Relaxed structures: Y3Cu4Ge4

In Y3Cu4Ge4, every Cu atom was replaced by Li or Mn. Each began in the structure of Y3Cu4Ge4, and the atoms and the lattice relaxed within its symmetry.

Y3Li4Ge4 (Immm), relaxed in PBEsol (GPAW):
{"group": "Immm", "cell": {"a": 4.281, "b": 6.632, "c": 14.191}, "sites": [["Ge", "4h", 0, 0.1901, 0.5], ["Ge", "4i", 0, 0, 0.2139], ["Li", "8l", 0, 0.309, 0.328], ["Y", "2a", 0, 0, 0], ["Y", "4j", 0, 0.5, 0.1286]]}

Y3Mn4Ge4 (Immm), spin-polarized, relaxed in PBEsol (GPAW):
{"group": "Immm", "cell": {"a": 4.046, "b": 6.97, "c": 13.429}, "sites": [["Ge", "4h", 0, 0.1995, 0.5], ["Ge", "4i", 0, 0, 0.222], ["Mn", "8l", 0, 0.3115, 0.3213], ["Y", "2a", 0, 0, 0], ["Y", "4j", 0, 0.5, 0.1241]]}
